Relaxed structures: Sc4InAl2GaN8

A uniaxial stress strained Sc4InAl2GaN8 along [010]. Positive strain is tensile. Indices refer to the conventional cell of the ordered crystal (P2/m). The atoms and the rest of the lattice relaxed, so that the only stress is the imposed one.

Sc4InAl2GaN8 (P2/m), -1% uniaxial strain along [010], relaxed in PBEsol:
{"group": "P2/m", "cell": {"a": 5.394, "b": 3.054, "c": 10.276, "beta": 99.6}, "sites": [["Al", "2m", 0.249, 0, 0.7524], ["Ga", "1a", 0, 0, 0], ["In", "1g", 0.5, 0, 0.5], ["N", "2m", 0.1102, 0, 0.3687], ["N", "2m", 0.3857, 0, 0.1272], ["N", "2n", 0.1253, 0.5, 0.8752], ["N", "2n", 0.3601, 0.5, 0.6402], ["Sc", "1e", 0.5, 0.5, 0], ["Sc", "1f", 0, 0.5, 0.5], ["Sc", "2n", 0.2477, 0.5, 0.2455]]}

Sc4InAl2GaN8 (P2/m), +1% uniaxial strain along [010], relaxed in PBEsol:
{"group": "P2/m", "cell": {"a": 5.366, "b": 3.116, "c": 10.252, "beta": 99.89}, "sites": [["Al", "2m", 0.25, 0, 0.752], ["Ga", "1a", 0, 0, 0], ["In", "1g", 0.5, 0, 0.5], ["N", "2m", 0.108, 0, 0.3681], ["N", "2m", 0.3865, 0, 0.1276], ["N", "2n", 0.1253, 0.5, 0.8757], ["N", "2n", 0.3614, 0.5, 0.6395], ["Sc", "1e", 0.5, 0.5, 0], ["Sc", "1f", 0, 0.5, 0.5], ["Sc", "2n", 0.247, 0.5, 0.2453]]}

Sc4InAl2GaN8 (P2/m), +2% uniaxial strain along [010], relaxed in PBEsol:
{"group": "P2/m", "cell": {"a": 5.353, "b": 3.147, "c": 10.242, "beta": 100.02}, "sites": [["Al", "2m", 0.2506, 0, 0.7518], ["Ga", "1a", 0, 0, 0], ["In", "1g", 0.5, 0, 0.5], ["N", "2m", 0.1065, 0, 0.3677], ["N", "2m", 0.3874, 0, 0.128], ["N", "2n", 0.1252, 0.5, 0.8761], ["N", "2n", 0.3622, 0.5, 0.6389], ["Sc", "1e", 0.5, 0.5, 0], ["Sc", "1f", 0, 0.5, 0.5], ["Sc", "2n", 0.2466, 0.5, 0.2453]]}

Sc4InAl2GaN8 (P2/m), +2% uniaxial strain along [010], other dimensions held, relaxed in PBEsol:
{"group": "P2/m", "cell": {"a": 5.38, "b": 3.147, "c": 10.264, "beta": 99.73}, "sites": [["Al", "2m", 0.2507, 0, 0.7516], ["Ga", "1a", 0, 0, 0], ["In", "1g", 0.5, 0, 0.5], ["N", "2m", 0.1066, 0, 0.3677], ["N", "2m", 0.3891, 0, 0.1285], ["N", "2n", 0.1244, 0.5, 0.8766], ["N", "2n", 0.362, 0.5, 0.6387], ["Sc", "1e", 0.5, 0.5, 0], ["Sc", "1f", 0, 0.5, 0.5], ["Sc", "2n", 0.2466, 0.5, 0.2452]]}
